Relaxed structures: Hf4ZrSe9Te

In Hf4ZrSe9Te, every Hf atom was replaced by Nb or Sn. Each began in the structure of Hf4ZrSe9Te, and the atoms and the lattice relaxed within its symmetry.

Nb4ZrSe9Te (P3m1), relaxed in PBE+D3(BJ) (GPAW) (doubtful):
{"group": "P3m1", "cell": {"a": 3.497, "c": 30.597}, "sites": [["Nb", "1a", 0, 0, 0.192], ["Nb", "1a", 0, 0, 0.6033], ["Nb", "1a", 0, 0, 0.8002], ["Nb", "1a", 0, 0, 0.997], ["Se", "1b", "1/3", "2/3", 0.0508], ["Se", "1b", "1/3", "2/3", 0.4602], ["Se", "1b", "1/3", "2/3", 0.6571], ["Se", "1b", "1/3", "2/3", 0.854], ["Se", "1c", "2/3", "1/3", 0.139], ["Se", "1c", "2/3", "1/3", 0.3484], ["Se", "1c", "2/3", "1/3", 0.5494], ["Se", "1c", "2/3", "1/3", 0.7462], ["Se", "1c", "2/3", "1/3", 0.9431], ["Te", "1b", "1/3", "2/3", 0.2548], ["Zr", "1a", 0, 0, 0.4044]]}
